Relaxed structures: TiCo

Films of TiCo with (001) faces were cut to different thicknesses. Each has the bulk's composition, and bare surfaces. The in-plane lattice was held at the bulk's, and all atoms relaxed.

The (001) surface of TiCo (Cmcm), 4.0 Å film, relaxed in r2SCAN:
8
Lattice="8.9756 0.0071 0 -0.4846 2.9021 0 0 0 14.9855" pbc="T T F"
Ti 0.877 0.146 6.331
Co 2.75 1.951 6.453
Co 7.658 1.279 6.796
Ti 5.321 2.38 6.792
Ti 3.17 0.529 8.193
Co 0.833 1.631 8.19
Co 5.741 0.959 8.533
Ti 7.614 2.763 8.655

The (001) surface of TiCo (Cmcm), 4.0 Å film, relaxed in PBEsol:
8
Lattice="8.911 0.0002 0 -0.4833 2.8946 0 0 0 14.9855" pbc="T T F"
Ti 0.885 0.148 6.35
Co 2.748 1.946 6.463
Co 7.596 1.268 6.806
Ti 5.262 2.366 6.787
Ti 3.166 0.529 8.199
Co 0.831 1.626 8.18
Co 5.68 0.948 8.522
Ti 7.542 2.747 8.635

The (001) surface of TiCo (Cmcm), 4.0 Å film, relaxed in r2SCAN+rVV10:
8
Lattice="8.95 0.0076 0 -0.483 2.8929 0 0 0 14.9855" pbc="T T F"
Ti 0.874 0.146 6.326
Co 2.742 1.945 6.452
Co 7.635 1.275 6.796
Ti 5.305 2.373 6.786
Ti 3.161 0.528 8.199
Co 0.832 1.626 8.19
Co 5.724 0.956 8.533
Ti 7.593 2.755 8.659

The (001) surface of TiCo (Cmcm), 6.0 Å film, relaxed in r2SCAN:
12
Lattice="8.9756 0.0071 0 -0.4846 2.9021 0 0 0 16.9709" pbc="T T F"
Ti 1.032 0.172 6.393
Co 7.654 1.278 6.616
Co 2.649 1.934 6.587
Ti 5.222 2.363 6.596
Ti 3.298 0.551 8.485
Co 5.748 0.96 8.485
Co 0.845 1.633 8.485
Ti 7.511 2.746 8.485
Co 7.654 1.278 10.355
Co 2.649 1.934 10.384
Ti 5.222 2.363 10.375
Ti 1.032 0.172 10.578

The (001) surface of TiCo (Cmcm), 6.0 Å film, relaxed in PBEsol:
12
Lattice="8.911 0.0002 0 -0.4833 2.8946 0 0 0 16.9709" pbc="T T F"
Ti 1.021 0.17 6.416
Co 7.601 1.269 6.625
Co 2.633 1.927 6.594
Ti 5.166 2.35 6.622
Ti 3.283 0.548 8.485
Co 5.704 0.952 8.485
Co 0.851 1.63 8.485
Ti 7.459 2.733 8.485
Co 7.601 1.269 10.346
Ti 5.166 2.35 10.349
Co 2.633 1.927 10.377
Ti 1.021 0.17 10.555

The (001) surface of TiCo (Cmcm), 6.0 Å film, relaxed in r2SCAN+rVV10:
12
Lattice="8.95 0.0076 0 -0.483 2.8929 0 0 0 16.9709" pbc="T T F"
Ti 1.027 0.171 6.391
Co 7.633 1.275 6.617
Co 2.645 1.928 6.588
Ti 5.206 2.356 6.592
Ti 3.288 0.549 8.485
Co 5.73 0.957 8.485
Co 0.842 1.627 8.485
Ti 7.489 2.737 8.485
Co 7.633 1.275 10.354
Co 2.645 1.928 10.383
Ti 5.206 2.356 10.379
Ti 1.027 0.171 10.58

The (001) surface of TiCo (Cmcm), 7.9 Å film, relaxed in r2SCAN:
16
Lattice="8.9756 0.0071 0 -0.4846 2.9021 0 0 0 18.9564" pbc="T T F"
Ti 1.069 0.179 6.368
Co 7.73 1.291 6.616
Co 2.749 1.95 6.587
Ti 5.233 2.365 6.599
Ti 3.363 0.562 8.437
Co 0.84 1.632 8.417
Co 5.811 0.97 8.484
Ti 7.493 2.743 8.453
Ti 0.998 0.167 10.503
Co 7.651 1.278 10.54
Co 2.68 1.939 10.473
Ti 5.128 2.348 10.519
Co 0.761 1.619 12.341
Ti 3.258 0.544 12.357
Co 5.742 0.959 12.37
Ti 7.422 2.731 12.588

The (001) surface of TiCo (Cmcm), 7.9 Å film, relaxed in PBEsol:
16
Lattice="8.911 0.0002 0 -0.4833 2.8946 0 0 0 18.9564" pbc="T T F"
Ti 1.059 0.177 6.396
Co 7.678 1.282 6.639
Co 2.745 1.946 6.595
Ti 5.191 2.354 6.634
Ti 3.34 0.558 8.442
Co 0.848 1.629 8.41
Co 5.765 0.963 8.5
Ti 7.443 2.73 8.467
Ti 0.985 0.164 10.489
Co 7.58 1.266 10.547
Co 2.663 1.932 10.456
Ti 5.087 2.337 10.514
Ti 3.236 0.54 12.323
Co 0.75 1.613 12.317
Co 5.683 0.949 12.362
Ti 7.368 2.718 12.561

The (001) surface of TiCo (Cmcm), 7.9 Å film, relaxed in r2SCAN+rVV10:
16
Lattice="8.95 0.0076 0 -0.483 2.8929 0 0 0 18.9564" pbc="T T F"
Ti 1.063 0.178 6.366
Co 7.704 1.286 6.619
Co 2.742 1.945 6.586
Ti 5.22 2.358 6.594
Ti 3.355 0.56 8.439
Co 0.838 1.627 8.418
Co 5.793 0.967 8.488
Ti 7.471 2.734 8.458
Ti 0.996 0.166 10.499
Co 7.629 1.274 10.539
Co 2.674 1.933 10.469
Ti 5.112 2.34 10.518
Co 0.763 1.614 12.338
Ti 3.247 0.542 12.363
Co 5.725 0.956 12.371
Ti 7.404 2.723 12.59
